Relaxed structures from a DFT study of interstitial H in HfZrO4 (Cmmm)

They can include metastable forms and reference structures, such as a clean host or a free molecule. Learned potentials proposed many of the starting structures, and made any amorphous part.

A periodic cell (HHf24O96Zr24, charge +1), relaxed in r2SCAN:
145
Lattice="-13.71 0 0 -6.855 -6.8707 9.7154 -6.855 6.8707 9.7154" pbc="T T T"
Zr -10.29 0.003 1.619
Zr -3.498 -0.048 1.62
O -15.797 -0.022 3.222
O -11.663 0.039 3.221
O -8.954 -0.002 3.239
Hf -6.874 0.003 3.238
Hf -13.722 -0.101 3.315
O -4.788 0.004 3.25
Zr -6.852 -3.434 4.856
O -10.293 -2.106 4.856
O -3.428 -2.115 4.857
O -13.719 -1.338 4.894
O -6.861 -1.328 4.85
Zr -17.135 0 4.863
Zr -10.294 0.007 4.863
O -13.727 1.307 4.852
O -6.863 1.318 4.859
O -17.117 2.112 4.856
O -10.28 2.114 4.856
Zr -13.716 3.427 4.859
Zr -6.845 3.43 4.854
Hf -17.137 -3.431 6.481
O -15.055 -3.437 6.488
O -12.359 -3.44 6.481
Hf -10.279 -3.435 6.475
O -8.197 -3.434 6.479
O -5.51 -3.439 6.482
O -15.793 -0.001 6.481
Hf -13.716 0.019 6.515
O -11.636 0.004 6.479
O -8.943 -0.005 6.468
Hf -6.858 -0.022 6.462
O -4.777 -0.002 6.473
Hf -17.134 3.436 6.479
O -15.053 3.436 6.475
O -12.365 3.432 6.473
Hf -10.283 3.44 6.473
O -8.2 3.435 6.467
O -5.504 3.431 6.473
O -13.718 -5.552 8.095
O -6.872 -5.564 8.103
O -17.135 -4.757 8.098
O -10.262 -4.759 8.098
Zr -13.7 -3.441 8.1
Zr -6.861 -3.444 8.096
O -17.14 -2.111 8.1
O -10.273 -2.115 8.099
O -13.707 -1.325 8.102
O -6.852 -1.319 8.106
Zr -17.141 0.002 8.097
Zr -10.284 -0.002 8.096
O -13.715 1.326 8.108
O -6.861 1.324 8.074
O -17.138 2.115 8.096
O -10.277 2.11 8.09
Zr -13.707 3.437 8.099
Zr -6.859 3.412 8.081
O -17.148 4.764 8.098
O -10.284 4.756 8.097
O -13.716 5.543 8.104
O -6.864 5.533 8.06
Hf -6.867 6.77 9.639
Hf -13.729 -6.868 9.716
O -18.518 -6.831 9.732
O -19.209 -3.451 9.722
O -12.345 -3.455 9.722
Hf -17.117 -3.435 9.714
O -15.045 -3.434 9.719
Hf -10.262 -3.435 9.713
O -8.177 -3.406 9.74
O -18.49 0.015 9.714
O -15.795 -0.003 9.717
Hf -13.712 -0.004 9.723
O -11.629 0 9.713
O -8.935 0.007 9.715
Hf -6.858 0.051 9.691
O -19.224 3.443 9.705
Hf -17.136 3.436 9.715
O -15.057 3.44 9.715
O -12.363 3.432 9.715
Hf -10.284 3.419 9.709
O -8.196 3.448 9.71
O -8.942 6.849 9.733
O -15.808 6.868 9.715
O -13.716 -5.551 11.335
O -20.828 -5.497 11.335
H -8.093 -5.369 11.334
O -17.124 -4.755 11.335
O -10.177 -4.784 11.335
Zr -13.693 -3.439 11.335
Zr -20.494 -3.247 11.335
O -17.151 -2.111 11.335
O -10.291 -2.119 11.335
O -20.553 -1.251 11.334
O -13.704 -1.326 11.335
Zr -17.137 0.007 11.335
Zr -10.289 -0.003 11.334
O -20.567 1.35 11.335
O -13.712 1.32 11.335
O -17.143 2.118 11.335
O -10.276 2.107 11.335
Zr -20.561 3.445 11.335
Zr -13.712 3.434 11.335
O -10.295 4.74 11.335
O -17.15 4.763 11.335
O -20.541 5.566 11.335
O -13.711 5.55 11.335
O -19.209 -3.451 12.948
O -12.345 -3.455 12.948
O -21.887 -3.405 12.93
Hf -13.712 -0.004 12.947
Hf -17.117 -3.435 12.955
O -15.046 -3.434 12.95
Hf -10.262 -3.435 12.956
O -22.645 0.006 12.954
Hf -20.568 0.05 12.979
O -18.49 0.015 12.955
O -15.795 -0.002 12.953
O -11.629 0 12.956
O -21.906 3.448 12.959
O -19.224 3.443 12.965
Hf -17.136 3.437 12.955
O -15.057 3.44 12.954
O -12.363 3.432 12.955
Hf -10.284 3.419 12.961
O -23.983 -2.115 14.57
O -17.14 -2.11 14.569
O -20.562 -1.319 14.563
O -13.707 -1.325 14.568
Zr -17.142 0.002 14.572
Zr -10.284 -0.003 14.574
O -20.572 1.324 14.595
O -13.715 1.326 14.562
O -23.987 2.11 14.58
O -17.137 2.115 14.574
Zr -20.569 3.411 14.589
O -22.653 -0.005 16.201
Hf -20.569 -0.022 16.208
O -18.487 -0.002 16.197
O -15.793 -0.001 16.189
Hf -13.716 0.019 16.155
O -11.637 0.004 16.191
Zr -24.004 0.006 17.807
Zr -17.134 0 17.807
O -18.498 0.004 19.42

A periodic cell (HHf24O96Zr24, charge -1), relaxed in r2SCAN:
145
Lattice="-13.71 0 0 -6.855 -6.8707 9.7154 -6.855 6.8707 9.7154" pbc="T T T"
Zr -10.298 -0.017 1.619
Zr -3.419 -0.001 1.623
O -13.849 -1.28 1.848
O -11.638 0.031 3.241
O -8.95 -0.027 3.229
Hf -6.863 0.015 3.247
O -4.784 -0.01 3.231
O -15.821 0.09 3.268
Hf -13.729 0.131 3.261
Zr -13.72 -3.402 4.814
Zr -6.849 -3.391 4.849
O -10.282 -2.114 4.861
O -3.426 -2.117 4.855
O -13.712 -1.293 4.857
O -6.856 -1.301 4.861
Zr -10.298 -0.005 4.861
Zr -3.449 -0.001 4.865
O -6.859 1.34 4.852
O -13.723 1.372 4.935
O -10.276 2.107 4.861
O -3.442 2.116 4.871
Hf -17.134 -3.445 6.472
O -15.057 -3.431 6.466
O -12.367 -3.431 6.467
Hf -10.29 -3.444 6.474
O -8.201 -3.45 6.474
O -5.508 -3.447 6.476
O -15.798 -0.032 6.47
Hf -13.718 -0.01 6.484
O -11.634 -0.009 6.479
O -8.949 -0.006 6.47
Hf -6.868 0.036 6.503
O -4.782 0.005 6.489
Hf -17.133 3.436 6.479
Hf -10.254 3.43 6.484
O -8.191 3.416 6.506
O -5.498 3.439 6.496
O -15.052 3.493 6.483
O -12.354 3.46 6.479
O -6.853 -5.552 8.142
O -13.72 -5.541 8.095
O -17.14 -4.773 8.097
O -10.289 -4.758 8.103
Zr -13.71 -3.433 8.085
Zr -6.857 -3.443 8.105
O -17.131 -2.129 8.093
O -10.289 -2.116 8.09
O -13.714 -1.323 8.106
O -6.858 -1.309 8.103
Zr -17.135 -0.018 8.093
Zr -10.279 -0.002 8.095
O -13.714 1.329 8.101
O -6.893 1.341 8.074
O -17.042 2.084 8.053
O -10.319 2.105 8.091
Zr -13.697 3.443 8.095
O -17.205 4.733 8.132
O -10.269 4.758 8.097
O -13.711 5.56 8.101
Zr -6.796 3.534 8.168
Hf -13.711 -6.866 9.715
O -11.628 -6.853 9.715
Hf -17.136 -3.451 9.715
O -19.215 -3.418 9.715
O -15.056 -3.44 9.715
O -12.369 -3.434 9.716
Hf -10.288 -3.43 9.715
O -8.208 -3.418 9.715
O -18.475 -0.008 9.715
O -15.791 -0.014 9.715
Hf -13.71 0.01 9.715
O -11.63 -0.011 9.715
O -8.944 -0.001 9.715
Hf -20.559 0.073 9.715
O -19.119 2.983 9.716
Hf -17.12 3.347 9.715
O -8.231 3.326 9.715
O -15.038 3.432 9.715
O -12.359 3.449 9.715
Hf -10.274 3.421 9.715
H -20.152 4.782 9.715
Hf -6.862 6.668 9.715
O -18.508 6.825 9.715
O -8.937 6.817 9.715
O -15.804 6.869 9.715
O -20.563 -5.552 11.288
O -13.721 -5.541 11.336
O -17.14 -4.773 11.333
O -10.288 -4.758 11.327
Zr -20.567 -3.443 11.325
Zr -13.71 -3.433 11.346
O -17.131 -2.129 11.337
O -10.289 -2.116 11.341
O -20.568 -1.309 11.328
O -13.714 -1.323 11.324
Zr -17.135 -0.018 11.338
Zr -10.279 -0.002 11.335
O -13.714 1.329 11.33
O -10.318 2.105 11.339
Zr -13.697 3.443 11.335
Zr -20.505 3.533 11.263
O -17.206 4.733 11.298
O -10.269 4.758 11.333
O -13.711 5.56 11.33
O -20.603 1.341 11.357
O -17.042 2.084 11.377
Hf -20.577 0.036 12.928
O -18.492 0.005 12.941
Hf -13.718 -0.01 12.947
O -21.901 3.416 12.924
O -19.208 3.44 12.935
Hf -10.254 3.431 12.946
O -15.052 3.493 12.948
O -21.911 -3.45 12.957
O -19.218 -3.447 12.955
Hf -17.134 -3.446 12.958
O -15.057 -3.431 12.965
O -12.366 -3.431 12.963
Hf -10.29 -3.444 12.957
O -22.659 -0.006 12.961
O -15.798 -0.031 12.961
O -11.634 -0.009 12.951
Hf -17.133 3.436 12.951
O -12.353 3.46 12.952
O -13.723 1.371 14.496
Zr -20.558 -3.39 14.582
Zr -13.72 -3.402 14.616
O -17.136 -2.117 14.575
O -10.282 -2.114 14.569
O -20.565 -1.301 14.569
O -13.711 -1.293 14.573
Zr -17.158 -0.001 14.566
Zr -10.298 -0.005 14.57
O -20.569 1.341 14.579
O -23.986 2.108 14.569
O -17.152 2.116 14.559
O -22.66 -0.027 16.202
Hf -20.573 0.015 16.184
O -18.494 -0.01 16.199
O -11.637 0.03 16.189
O -15.821 0.09 16.163
Hf -13.729 0.13 16.17
O -13.85 -1.28 17.582
Zr -24.008 -0.017 17.812
Zr -17.129 -0.001 17.808

A periodic cell (HHf24O96Zr24, charge -3), relaxed in r2SCAN:
145
Lattice="-13.71 0 0 -6.855 -6.8707 9.7154 -6.855 6.8707 9.7154" pbc="T T T"
O -8.908 0.048 0.125
Zr -10.331 -0.021 1.59
Zr -3.342 -0.007 1.611
O -8.947 0.024 3.246
O -4.752 0.01 3.242
Hf -6.85 0.119 3.211
O -15.767 -0.017 3.278
Hf -13.698 -0.012 3.262
O -11.634 -0.027 3.258
Zr -10.262 -0.024 4.847
O -3.44 2.096 4.841
Zr -13.707 -3.424 4.852
O -17.12 -2.128 4.875
O -10.287 -2.13 4.862
O -13.708 -1.322 4.869
O -6.851 -1.312 4.861
Zr -3.45 -0.027 4.855
O -13.685 1.33 4.857
O -6.854 1.352 4.911
O -10.306 2.103 4.861
Zr -13.723 3.433 4.908
O -15.091 3.418 6.446
Hf -17.138 -3.515 6.474
O -15.053 -3.46 6.474
Hf -10.271 -3.482 6.475
O -12.355 -3.442 6.467
O -8.197 -3.444 6.461
O -5.505 -3.445 6.466
O -15.796 -0.005 6.476
Hf -13.711 0.046 6.523
O -11.623 -0.014 6.474
O -8.934 -0.032 6.475
Hf -6.855 -0.022 6.466
O -4.776 -0.03 6.482
Hf -17.133 3.387 6.471
Hf -10.292 3.42 6.471
O -8.201 3.449 6.468
O -5.523 3.432 6.466
O -12.355 3.569 6.491
O -13.653 -5.566 8.093
O -6.847 -5.551 8.09
O -17.099 -4.812 8.103
O -10.312 -4.798 8.088
Zr -13.696 -3.463 8.097
Zr -6.85 -3.447 8.068
O -17.15 -2.158 8.084
O -10.265 -2.148 8.093
O -13.708 -1.319 8.098
O -6.855 -1.336 8.103
Zr -17.123 -0.051 8.094
Zr -10.296 -0.038 8.086
O -6.856 1.313 8.096
O -13.713 1.353 8.077
O -17.2 2.064 8.073
O -10.227 2.075 8.051
Zr -6.856 3.426 8.09
O -17.206 4.704 8.096
O -10.227 4.72 8.113
O -6.855 5.535 8.095
Zr -13.72 3.756 8.178
H -12.498 5.653 8.256
Hf -13.67 6.589 9.636
O -19.22 -3.453 9.709
Hf -17.138 -3.498 9.699
Hf -10.275 -3.492 9.708
O -8.195 -3.453 9.706
O -15.059 -3.444 9.701
O -12.352 -3.432 9.713
O -18.491 -0.026 9.707
O -15.806 -0.008 9.715
O -11.617 -0.002 9.709
O -8.93 -0.013 9.699
Hf -6.855 -0.005 9.712
Hf -13.71 0.094 9.696
O -12.276 3.196 9.688
O -15.137 3.262 9.687
O -19.241 3.404 9.72
Hf -17.156 3.361 9.711
Hf -10.271 3.352 9.713
O -8.181 3.4 9.718
O -11.617 -6.737 9.868
Zr -13.69 3.566 11.183
O -20.557 -5.56 11.335
O -13.705 -5.523 11.332
O -17.172 -4.77 11.346
Zr -13.713 -3.46 11.319
Zr -20.563 -3.443 11.341
O -17.139 -2.138 11.321
O -10.276 -2.131 11.318
O -20.57 -1.336 11.326
O -13.717 -1.313 11.315
Zr -17.164 -0.033 11.34
Zr -10.256 -0.023 11.329
O -20.568 1.308 11.343
O -13.721 1.338 11.335
Zr -20.566 3.426 11.34
O -17.138 4.731 11.312
O -10.287 4.745 11.296
O -20.558 5.544 11.329
O -10.222 -4.755 11.36
O -17.194 2.079 11.352
O -10.22 2.088 11.361
O -13.715 5.578 11.494
Hf -17.148 -3.442 12.948
O -15.791 -0.007 12.922
Hf -13.719 0.027 12.897
O -11.646 -0.003 12.895
Hf -17.112 3.429 12.943
O -15.065 3.445 12.933
O -12.351 3.469 12.923
Hf -10.303 3.453 12.943
O -21.907 -3.427 12.962
O -19.222 -3.431 12.956
O -15.064 -3.446 12.953
O -12.359 -3.43 12.951
Hf -10.277 -3.426 12.956
O -22.659 -0.037 12.955
Hf -20.575 -0.014 12.974
O -18.486 -0.041 12.961
O -19.217 3.439 12.954
O -21.912 3.452 12.955
O -20.57 1.333 14.544
O -10.371 2.123 14.521
Zr -13.704 3.46 14.493
Zr -13.712 -3.405 14.573
O -17.109 -2.124 14.563
O -10.298 -2.117 14.582
O -20.585 -1.325 14.583
O -13.71 -1.309 14.563
Zr -17.072 -0.01 14.587
Zr -10.384 0 14.569
O -13.7 1.325 14.571
O -17.101 2.104 14.553
O -22.683 0.275 16.007
O -18.492 0.08 16.072
Hf -20.592 0.021 16.202
O -15.81 -0.027 16.235
Hf -13.704 -0.001 16.192
O -11.606 -0.048 16.239
O -21.522 -1.184 17.622
Zr -23.694 -0.125 17.783
Zr -17.355 -0.09 17.829
Hf -27.393 -0.009 19.408
O -25.297 -0.026 19.375
O -15.795 -0.015 19.39

A periodic cell (HHf24O96Zr24, charge -2, atomic moments summing to 0.8 μB), relaxed in r2SCAN:
145
Lattice="-13.71 0 0 -6.855 -6.8707 9.7154 -6.855 6.8707 9.7154" pbc="T T T"
Zr -10.282 -0.01 1.616
Zr -3.404 0 1.621
O -13.9 -1.28 1.828
O -11.636 0.018 3.232
O -8.942 -0.01 3.236
Hf -6.857 0.017 3.249
O -4.78 -0.001 3.228
Hf -13.728 0.115 3.25
O -15.82 0.092 3.272
Zr -6.841 -3.395 4.846
O -10.268 -2.107 4.864
O -3.433 -2.109 4.854
O -13.706 -1.289 4.854
O -6.849 -1.302 4.86
Zr -10.3 -0.002 4.856
Zr -3.452 0.004 4.862
O -6.85 1.336 4.855
O -13.718 1.367 4.92
O -17.141 2.118 4.867
O -10.285 2.109 4.855
Zr -6.859 3.47 4.931
Hf -17.124 -3.436 6.471
O -15.052 -3.425 6.467
O -12.358 -3.427 6.471
Hf -10.287 -3.439 6.471
O -8.196 -3.446 6.479
O -5.501 -3.44 6.481
O -15.793 -0.035 6.464
Hf -13.714 -0.005 6.476
O -11.63 -0.007 6.48
O -8.948 -0.003 6.466
Hf -6.866 0.033 6.502
O -4.779 0.014 6.495
Hf -17.135 3.438 6.48
Hf -10.248 3.432 6.485
O -8.212 3.415 6.478
O -5.47 3.446 6.468
O -15.045 3.497 6.471
O -12.355 3.453 6.475
O -17.005 2.087 8.043
O -6.842 -5.554 8.137
O -13.714 -5.54 8.094
O -17.128 -4.763 8.094
O -10.283 -4.754 8.103
Zr -13.704 -3.43 8.073
Zr -6.85 -3.447 8.103
O -17.122 -2.12 8.093
O -10.283 -2.111 8.091
O -13.709 -1.318 8.103
O -6.853 -1.312 8.104
Zr -17.124 -0.005 8.092
Zr -10.271 0.004 8.095
O -13.711 1.328 8.096
O -6.912 1.33 8.071
O -10.325 2.106 8.092
Zr -13.705 3.445 8.095
O -17.189 4.746 8.128
O -10.291 4.766 8.089
O -13.707 5.563 8.097
Zr -6.78 3.522 8.218
O -18.487 -6.869 9.716
O -15.79 -6.868 9.713
Hf -13.7 -6.867 9.714
O -11.621 -6.849 9.716
O -19.206 -3.419 9.715
Hf -17.126 -3.442 9.714
O -15.049 -3.434 9.714
O -12.363 -3.43 9.715
Hf -10.284 -3.427 9.714
O -8.203 -3.421 9.714
O -18.465 -0.017 9.713
O -15.782 -0.013 9.716
Hf -13.702 0.014 9.714
O -11.625 -0.01 9.714
O -8.938 0.001 9.715
Hf -20.546 0.075 9.713
O -19.064 2.879 9.697
Hf -17.135 3.363 9.715
O -15.038 3.429 9.715
Hf -10.283 3.434 9.715
O -8.274 3.371 9.704
O -12.369 3.454 9.714
H -19.944 4.818 9.722
Hf -20.547 6.645 9.717
O -8.933 6.823 9.713
Zr -20.489 3.527 11.213
O -20.551 -5.553 11.291
O -13.715 -5.541 11.334
O -17.125 -4.763 11.335
O -10.282 -4.755 11.326
Zr -20.561 -3.446 11.326
O -17.122 -2.121 11.337
O -10.283 -2.111 11.339
O -20.564 -1.31 11.325
O -13.708 -1.318 11.326
Zr -17.125 -0.007 11.336
Zr -10.272 0.003 11.332
O -13.709 1.328 11.332
O -10.323 2.106 11.335
Zr -13.703 3.445 11.333
O -17.181 4.747 11.302
O -10.288 4.766 11.339
O -13.708 5.563 11.331
Zr -13.705 -3.43 11.352
O -20.612 1.334 11.354
O -17.016 2.087 11.383
O -19.211 -3.441 12.947
Hf -20.575 0.036 12.925
O -18.488 0.014 12.936
O -11.629 -0.006 12.95
Hf -17.134 3.438 12.949
Hf -10.248 3.431 12.944
O -21.906 -3.446 12.95
Hf -17.125 -3.438 12.958
O -15.051 -3.426 12.963
O -12.359 -3.428 12.958
Hf -10.286 -3.44 12.958
O -22.657 0 12.961
O -15.793 -0.032 12.963
Hf -13.713 -0.005 12.953
O -21.924 3.413 12.952
O -19.176 3.449 12.966
O -15.045 3.493 12.957
O -12.355 3.452 12.954
O -13.718 1.366 14.51
Zr -20.57 3.471 14.494
Zr -20.55 -3.393 14.583
O -23.979 -2.106 14.564
O -17.142 -2.109 14.574
O -20.559 -1.3 14.566
O -13.706 -1.29 14.574
Zr -17.159 0.004 14.567
Zr -10.297 -0.001 14.572
O -20.562 1.338 14.573
O -17.138 2.118 14.563
O -10.285 2.109 14.574
O -22.652 -0.011 16.195
Hf -20.566 0.018 16.179
O -18.49 0.001 16.198
O -11.634 0.02 16.194
O -15.818 0.086 16.16
Hf -13.728 0.113 16.181
O -13.881 -1.283 17.604
Zr -23.996 -0.009 17.812
Zr -17.118 0 17.809

A periodic cell (HHf24O96Zr24, atomic moments summing to 0.7 μB), relaxed in r2SCAN:
145
Lattice="-13.71 0 0 -6.855 -6.8707 9.7154 -6.855 6.8707 9.7154" pbc="T T T"
O -4.758 -0.001 0
Zr -10.258 0.015 1.623
Zr -3.402 -0.002 1.618
Hf -13.711 0.014 3.248
O -11.624 -0.001 3.231
O -8.93 0.002 3.247
Hf -6.846 0 3.238
O -4.769 -0.002 3.232
O -15.795 0.025 3.257
Zr -13.7 -3.437 4.867
Zr -6.861 -3.436 4.857
O -10.289 -2.113 4.858
O -3.43 -2.111 4.852
O -13.705 -1.327 4.867
O -6.852 -1.327 4.856
Zr -10.29 0.001 4.858
Zr -3.435 0.004 4.859
O -13.714 1.327 4.878
O -6.846 1.318 4.859
O -10.292 2.112 4.854
O -3.436 2.118 4.866
Zr -13.716 3.434 4.858
Hf -17.137 -3.428 6.473
O -15.053 -3.435 6.476
O -12.362 -3.441 6.484
Hf -10.281 -3.44 6.476
O -8.202 -3.448 6.477
O -5.51 -3.445 6.474
O -15.795 -0.004 6.478
Hf -13.713 -0.006 6.483
O -11.63 -0.001 6.481
O -8.939 -0.006 6.474
Hf -6.858 -0.012 6.477
O -4.778 -0.002 6.483
Hf -17.146 3.444 6.482
O -15.063 3.444 6.481
O -12.368 3.432 6.477
Hf -10.292 3.429 6.475
O -8.208 3.402 6.459
O -5.517 3.428 6.485
O -6.939 5.525 8.012
O -13.707 -5.55 8.098
O -6.847 -5.573 8.106
O -10.278 -4.76 8.098
O -17.118 -4.748 8.087
Zr -6.851 -3.466 8.098
Zr -13.712 -3.439 8.101
O -17.139 -2.111 8.098
O -10.282 -2.116 8.094
O -13.711 -1.327 8.101
O -6.855 -1.341 8.094
Zr -17.139 -0.001 8.097
Zr -10.281 -0.004 8.097
O -13.712 1.323 8.099
O -6.869 1.309 8.099
O -17.13 2.113 8.093
O -10.28 2.11 8.099
Zr -13.711 3.434 8.093
Zr -6.895 3.41 8.071
O -17.155 4.764 8.113
O -10.278 4.753 8.091
O -13.706 5.545 8.096
O -18.448 -6.75 9.716
O -19.216 -3.44 9.716
Hf -17.137 -3.437 9.716
O -15.056 -3.436 9.715
O -12.363 -3.439 9.716
Hf -10.28 -3.436 9.715
O -8.199 -3.443 9.715
O -18.486 -0.002 9.716
O -15.792 0 9.716
Hf -13.71 0 9.715
O -11.629 -0.003 9.715
O -8.937 -0.011 9.716
Hf -6.857 -0.027 9.715
O -19.221 3.371 9.716
Hf -17.116 3.419 9.715
O -15.055 3.433 9.715
O -12.366 3.436 9.716
Hf -10.293 3.436 9.716
O -8.206 3.436 9.715
H -19.359 5.102 9.715
Hf -20.533 6.786 9.715
O -8.922 6.848 9.716
O -15.773 6.866 9.715
Hf -13.692 6.866 9.715
O -20.558 -5.573 11.324
O -13.707 -5.55 11.333
O -10.278 -4.76 11.333
O -17.118 -4.748 11.344
Zr -20.562 -3.466 11.333
Zr -13.712 -3.439 11.331
O -17.139 -2.111 11.334
O -10.282 -2.116 11.337
O -20.565 -1.341 11.337
O -13.711 -1.327 11.33
Zr -17.139 -0.001 11.335
Zr -10.281 -0.004 11.334
O -20.58 1.309 11.332
O -13.712 1.323 11.332
O -17.13 2.113 11.338
O -10.28 2.11 11.332
Zr -13.711 3.434 11.338
O -17.154 4.764 11.318
O -10.278 4.753 11.34
O -13.706 5.545 11.335
Zr -20.605 3.41 11.36
O -20.648 5.525 11.418
O -12.362 -3.441 12.947
O -18.488 -0.002 12.948
Hf -13.713 -0.006 12.948
O -19.227 3.428 12.947
Hf -17.146 3.444 12.949
O -21.912 -3.448 12.953
O -19.22 -3.446 12.957
Hf -17.137 -3.428 12.958
O -15.053 -3.435 12.955
Hf -10.281 -3.44 12.955
O -22.649 -0.006 12.957
Hf -20.568 -0.012 12.954
O -15.795 -0.004 12.953
O -11.63 -0.001 12.95
O -21.918 3.402 12.972
O -15.063 3.444 12.95
O -12.368 3.432 12.954
Hf -10.292 3.429 12.956
Zr -13.7 -3.437 14.564
O -17.14 -2.111 14.579
O -10.289 -2.113 14.573
O -20.562 -1.327 14.575
O -13.705 -1.327 14.563
Zr -17.145 0.004 14.572
Zr -10.289 0.001 14.573
O -20.556 1.318 14.572
O -13.714 1.327 14.553
O -17.146 2.118 14.565
O -10.292 2.112 14.577
O -22.64 0.001 16.185
Hf -20.556 0 16.193
O -18.479 -0.002 16.199
O -15.795 0.025 16.175
Hf -13.711 0.014 16.182
O -11.624 -0.002 16.2
Zr -23.969 0.016 17.808
Zr -17.113 -0.002 17.813

A periodic cell (HHf12O48Zr12, charge -1), relaxed in r2SCAN:
73
Lattice="6.855 -6.8707 0 -6.855 -6.8707 0 0 0 -9.7154" pbc="T T T"
O -1.369 -10.402 -9.677
O -2.048 -6.822 -9.689
O 1.333 -3.47 -9.713
Hf 3.41 -3.465 -9.71
O 2.117 -6.679 -9.493
O 0.047 -12.439 -8.103
Zr 0.004 -10.325 -8.099
O -3.432 -8.974 -8.122
O 3.44 -8.98 -8.099
O 0.027 -8.219 -8.117
Zr -3.38 -6.863 -8.112
Zr 3.547 -6.857 -8.087
O -0.019 -5.576 -8.107
O -3.455 -4.744 -8.099
O 3.48 -4.73 -8.058
Zr -0.007 -3.488 -8.098
O 0.015 -1.349 -8.1
Hf -3.419 -10.274 -6.479
O -1.331 -10.278 -6.479
O 1.349 -10.32 -6.479
Hf 3.423 -10.289 -6.478
Hf -6.773 -6.906 -6.479
O -4.728 -6.88 -6.479
O -2.047 -6.89 -6.48
Hf 0.067 -6.881 -6.479
O 2.135 -6.884 -6.479
O 4.871 -6.845 -6.48
O -1.354 -3.458 -6.479
O 1.345 -3.449 -6.479
O 0.046 -12.439 -4.855
Zr 0.003 -10.326 -4.858
O 3.442 -8.98 -4.858
Zr 3.549 -6.856 -4.871
O -0.019 -5.575 -4.851
O -3.456 -4.745 -4.858
O 3.479 -4.732 -4.9
Zr -0.008 -3.487 -4.859
O 0.015 -1.349 -4.857
O -3.432 -8.974 -4.837
O 0.027 -8.219 -4.843
Zr -3.381 -6.863 -4.846
O 2.117 -6.684 -3.464
O -1.37 -10.402 -3.281
O -2.049 -6.821 -3.269
Hf 3.412 -10.31 -3.238
O 1.324 -10.247 -3.205
O -4.744 -6.878 -3.224
Hf 0.087 -6.943 -3.184
O 4.775 -6.89 -3.193
O 1.333 -3.47 -3.244
Hf 3.409 -3.465 -3.25
O -1.36 -3.428 -3.242
Hf 0.001 -0.027 -3.23
O 0.007 -12.444 -1.621
Zr -0.088 -10.332 -1.622
O -3.422 -9.008 -1.622
O 3.409 -8.978 -1.621
O -0.469 -8.303 -1.622
H 1.4 -7.402 -1.621
Zr -3.349 -6.899 -1.621
Zr 3.2 -6.886 -1.62
O -0.056 -5.544 -1.622
O -3.425 -4.754 -1.621
O 3.383 -4.771 -1.622
Zr -0.024 -3.457 -1.62
O 0.037 -1.351 -1.621
Hf 0.089 -6.942 -0.061
Hf 3.413 -10.31 -0.004
O 1.324 -10.247 -0.038
O -4.744 -6.878 -0.018
O 4.776 -6.89 -0.048
O -1.36 -3.427 0.001
Hf 0.001 -0.026 -0.012
